Relaxed structures: Ta2O5

Films of Ta2O5 with (001) faces were cut to different thicknesses. Each has the bulk's composition, and bare surfaces. The in-plane lattice was held at the bulk's, and all atoms relaxed.

The (001) surface of Ta2O5 (C2/c), 5.4 Å film, relaxed in PBEsol (VASP):
14
Lattice="6.8657 -0.0011 0 -1.7276 4.555 0 0 0 18.1033" pbc="T T F"
O 0.291 3.004 6.465
O 2.931 3.42 7.136
Ta 1.394 2.199 7.548
O 0.226 0.532 7.672
Ta 5.309 0.344 8.122
O 3.034 0.815 8.261
O 5.225 2.198 8.803
O 1.144 2.823 9.3
O 3.334 4.205 9.842
Ta 2.787 0.122 9.981
O -0.723 4.489 10.431
Ta 4.975 2.822 10.555
O 3.437 1.601 10.968
O 6.077 2.017 11.639

The (001) surface of Ta2O5 (C2/c), 8.0 Å film, relaxed in PBEsol (VASP):
21
Lattice="6.8657 -0.0011 0 -1.7276 4.555 0 0 0 20.7847" pbc="T T F"
O 2.261 1.334 5.822
O 2.631 3.728 7.141
O -0.074 1.082 7.43
Ta 1.737 1.967 7.361
Ta 5.055 0.695 8.052
O 2.987 0.987 8.456
O 4.976 2.528 8.807
O 1.077 2.902 9.231
O 3.313 4.482 9.753
Ta 1.146 4.407 10.224
O 0.997 0.154 10.392
Ta 4.931 3.238 10.561
O 3.26 1.856 11.032
O 5.981 2.157 11.554
O 1.583 3.846 11.978
O 4.093 4.012 12.329
Ta 2.74 2.422 12.733
Ta 6.106 1.019 13.423
O 1.183 1.559 13.355
O 4.27 1.744 13.644
O 6.134 0.197 14.962

The (001) surface of Ta2O5 (C2/c), 10.7 Å film, relaxed in PBEsol (VASP):
28
Lattice="6.8657 -0.0011 0 -1.7276 4.555 0 0 0 23.4662" pbc="T T F"
O 0.76 2.767 6.119
O 3.124 3.365 7.201
Ta 1.592 2.048 7.472
O 0.191 0.612 7.678
Ta 5.252 0.392 8.092
O 3.206 0.811 8.29
O 5.256 2.257 8.944
O 1.091 2.892 9.078
O 3.411 4.218 9.832
Ta 1.162 4.49 10.145
O -0.686 4.501 10.416
Ta 4.926 3.005 10.586
O 3.399 1.697 10.993
O 6.022 1.932 11.713
O 1.578 3.555 11.754
O 4.2 3.79 12.473
Ta 2.673 2.483 12.88
O 1.419 0.987 13.05
Ta 6.438 0.997 13.321
O 4.188 1.269 13.634
O -0.358 2.597 14.389
O 2.344 3.23 14.522
O 6.121 0.122 15.176
Ta 4.075 0.54 15.374
O 2.27 0.321 15.788
Ta -0.858 3.441 15.994
O 4.475 2.122 16.266
O -0.027 2.721 17.347

The (001) surface of Ta2O5 (C2/c), 13.4 Å film, relaxed in PBEsol (VASP):
35
Lattice="6.8657 -0.0011 0 -1.7276 4.555 0 0 0 26.1476" pbc="T T F"
O 2.208 1.369 5.772
O 2.743 3.688 7.139
Ta 1.794 1.944 7.364
O -0.001 1.015 7.484
Ta 5.131 0.631 8.079
O 3.065 0.967 8.426
O 5.045 2.475 8.84
O 1.097 2.955 9.143
O 3.381 4.411 9.788
Ta 1.127 4.408 10.236
O 0.985 0.025 10.44
Ta 4.841 3.136 10.581
O 3.397 1.767 11.06
O 6.01 2.029 11.592
O 1.595 3.59 11.862
O 4.162 3.898 12.432
Ta 2.735 2.393 12.9
O 1.342 1.1 13.074
Ta 6.308 1.143 13.247
O 4.242 1.323 13.716
O -0.498 2.796 14.285
O 2.371 3.254 14.556
O 6.228 0.236 15.087
Ta 4.239 0.302 15.567
O 2.322 0.532 15.708
Ta -0.69 3.719 15.912
O 4.487 2.225 16.36
O 0.296 2.651 17.004
O 2.797 4.227 17.307
O -1.587 4.413 17.722
Ta 3.956 2.79 18.068
O 2.404 1.927 18.664
Ta 0.444 1.432 18.783
O 5.443 2.107 19.008
O 0.516 0.727 20.376
